Relaxed structures: Ti2TaCu6

The amount of Li in Ti2TaCu6 was varied, by putting it in place of one Cu atom in cells of 27, 18 and 9 atoms. In each cell the atoms and the lattice relaxed.

Ti2TaCu6 (P6/mmm), relaxed in MS-B86bl (VASP):
{"group": "P6/mmm", "cell": {"a": 7.309, "c": 2.571}, "sites": [["Cu", "6k", 0, 0.3352, 0.5], ["Ta", "1a", 0, 0, 0], ["Ti", "2c", "1/3", "2/3", 0]]}

Ti2TaCu6 (P6/mmm), relaxed in HSE06 (our DFT code):
{"group": "P6/mmm", "cell": {"a": 7.414, "c": 2.539}, "sites": [["Cu", "6k", 0, 0.3347, 0.5], ["Ta", "1a", 0, 0, 0], ["Ti", "2c", "1/3", "2/3", 0]]}

Li substituting for Cu in Ti2TaCu6 (P6/mmm), 5.56% Li, relaxed in r2SCAN (our DFT code):
{"group": "Amm2", "cell": {"a": 7.672, "b": 12.682, "c": 7.332}, "sites": [["Cu", "2a", 0, 0, 0.6619], ["Cu", "4c", 0.332, 0, 0.3344], ["Cu", "4c", 0.3323, 0, 0.6631], ["Cu", "4d", 0, 0.1646, 0.1689], ["Cu", "4d", 0, 0.1678, 0.832], ["Cu", "8f", 0.3323, 0.166, 0.1685], ["Cu", "8f", 0.3344, 0.1674, 0.8326], ["Li", "2a", 0, 0, 0.3359], ["Ta", "2b", 0.5, 0, 0.9993], ["Ta", "4c", 0.1675, 0, 0.9949], ["Ti", "4e", 0.5, 0.1672, 0.5004], ["Ti", "8f", 0.1688, 0.1696, 0.5029]]}

Li substituting for Cu in Ti2TaCu6 (P6/mmm), 5.56% Li, relaxed in PBEsol (our DFT code):
{"group": "Amm2", "cell": {"a": 7.634, "b": 12.612, "c": 7.29}, "sites": [["Cu", "2b", 0.5, 0, 0.6616], ["Cu", "4c", 0.1676, 0, 0.6631], ["Cu", "4c", 0.1683, 0, 0.3343], ["Cu", "4e", 0.5, 0.1644, 0.1691], ["Cu", "4e", 0.5, 0.1678, 0.832], ["Cu", "8f", 0.1656, 0.1674, 0.8326], ["Cu", "8f", 0.1677, 0.1661, 0.1684], ["Li", "2b", 0.5, 0, 0.3359], ["Ta", "2a", 0, 0, 0.9997], ["Ta", "4c", 0.3326, 0, 0.9946], ["Ti", "4d", 0, 0.1671, 0.5003], ["Ti", "8f", 0.3312, 0.1696, 0.5029]]}

Li substituting for Cu in Ti2TaCu6 (P6/mmm), 5.56% Li, relaxed in HSE06 (our DFT code):
{"group": "Amm2", "cell": {"a": 7.601, "b": 12.869, "c": 7.438}, "sites": [["Cu", "2a", 0, 0, 0.6615], ["Cu", "4c", 0.3303, 0, 0.3342], ["Cu", "4c", 0.3325, 0, 0.6634], ["Cu", "4d", 0, 0.1646, 0.1691], ["Cu", "4d", 0, 0.1677, 0.8321], ["Cu", "8f", 0.3325, 0.1661, 0.1683], ["Cu", "8f", 0.3343, 0.1673, 0.8327], ["Li", "2a", 0, 0, 0.3357], ["Ta", "2b", 0.5, 0, 0.9996], ["Ta", "4c", 0.1674, 0, 0.9949], ["Ti", "4e", 0.5, 0.1672, 0.5002], ["Ti", "8f", 0.1695, 0.1695, 0.5029]]}

Li substituting for Cu in Ti2TaCu6 (P6/mmm), 8.33% Li, relaxed in r2SCAN (our DFT code):
18
Lattice="0 0 5.1084 7.3454 0 0 -3.6727 6.3455 0" pbc="T T T"
Li 2.468 0 1.277
Cu 4.86 0 1.277
Cu 1.242 2.086 1.277
Cu 6.111 2.13 1.277
Cu 2.438 4.215 1.277
Cu -2.431 4.259 1.277
Ta 7.305 0 2.559
Ti 3.696 2.156 2.572
Ti 0.023 4.19 2.572
Cu 2.455 0 3.831
Cu 4.857 0 3.831
Cu -1.23 2.125 3.831
Cu 1.243 2.095 3.831
Cu 2.443 4.221 3.831
Cu -2.429 4.251 3.831
Ta 7.305 0 5.104
Ti 3.696 2.156 5.091
Ti 0.023 4.19 5.091

Li substituting for Cu in Ti2TaCu6 (P6/mmm), 8.33% Li, relaxed in PBEsol (our DFT code):
18
Lattice="0 0 5.0865 7.3 0 0 -3.65 6.3086 0" pbc="T T T"
Li 2.453 0 1.272
Cu 4.828 0 1.272
Cu 1.236 2.073 1.272
Cu 6.073 2.118 1.272
Cu -2.414 4.236 1.272
Cu 2.423 4.191 1.272
Ta 7.259 0 2.548
Ti 3.673 2.143 2.56
Ti 0.023 4.166 2.56
Cu 2.439 0 3.815
Cu 4.828 0 3.815
Cu -1.222 2.113 3.815
Cu 1.235 2.084 3.815
Cu -2.415 4.224 3.815
Cu 2.428 4.195 3.815
Ta 7.259 0 5.082
Ti 3.673 2.143 5.07
Ti 0.023 4.166 5.07

Li substituting for Cu in Ti2TaCu6 (P6/mmm), 8.33% Li, relaxed in HSE06 (our DFT code):
18
Lattice="0 0 5.0615 7.4515 0 0 -3.7257 6.4395 0" pbc="T T T"
Li 2.501 0 1.265
Cu 4.93 0 1.265
Cu 1.261 2.117 1.265
Cu 6.2 2.16 1.265
Cu -2.465 4.322 1.265
Cu 2.475 4.28 1.265
Ta 7.411 0 2.536
Ti 3.749 2.187 2.55
Ti 0.023 4.253 2.55
Cu 2.488 0 3.796
Cu 4.929 0 3.796
Cu 1.259 2.126 3.796
Cu -1.248 2.156 3.796
Cu -2.466 4.313 3.796
Cu 2.478 4.284 3.796
Ti 3.749 2.187 5.042
Ti 0.023 4.253 5.042
Ta 7.411 0 5.057

Li substituting for Cu in Ti2TaCu6 (P6/mmm), 16.7% Li, relaxed in r2SCAN (our DFT code):
9
Lattice="0 0 2.553 7.3915 0 0 -3.6958 6.361 0" pbc="T T T"
Ta 7.299 0 0
Ti 3.749 2.214 0
Ti 0.053 4.147 0
Li 2.478 0 1.276
Cu 4.853 0 1.276
Cu 1.267 2.058 1.276
Cu 6.148 2.137 1.276
Cu 2.452 4.224 1.276
Cu -2.429 4.303 1.276

Li substituting for Cu in Ti2TaCu6 (P6/mmm), 16.7% Li, relaxed in PBEsol (our DFT code):
9
Lattice="0 0 2.5423 7.3436 0 0 -3.6718 6.3223 0" pbc="T T T"
Ta 7.251 0 0
Ti 3.724 2.198 0
Ti 0.052 4.124 0
Li 2.462 0 1.271
Cu 4.822 0 1.271
Cu 1.259 2.046 1.271
Cu -1.235 2.125 1.271
Cu 2.437 4.197 1.271
Cu -2.413 4.277 1.271

Li substituting for Cu in Ti2TaCu6 (P6/mmm), 16.7% Li, relaxed in MS-B86bl (VASP):
9
Lattice="0 0 2.5679 7.3875 0 0 -3.6938 6.3552 0" pbc="T T T"
Ta 7.29 0 0
Ti 3.748 2.212 0
Ti 0.055 4.143 0
Li 2.48 0 1.284
Cu 4.869 0 1.284
Cu 1.258 2.047 1.284
Cu -1.245 2.144 1.284
Cu 2.449 4.211 1.284
Cu -2.435 4.308 1.284

Li substituting for Cu in Ti2TaCu6 (P6/mmm), 16.7% Li, relaxed in HSE06 (our DFT code):
9
Lattice="0 0 2.5254 7.4998 0 0 -3.7499 6.4666 0" pbc="T T T"
Ta 7.413 0 0
Ti 3.801 2.244 0
Ti 0.051 4.223 0
Li 2.513 0 1.263
Cu 4.926 0 1.263
Cu 1.285 2.096 1.263
Cu 6.238 2.17 1.263
Cu 2.488 4.296 1.263
Cu -2.465 4.371 1.263
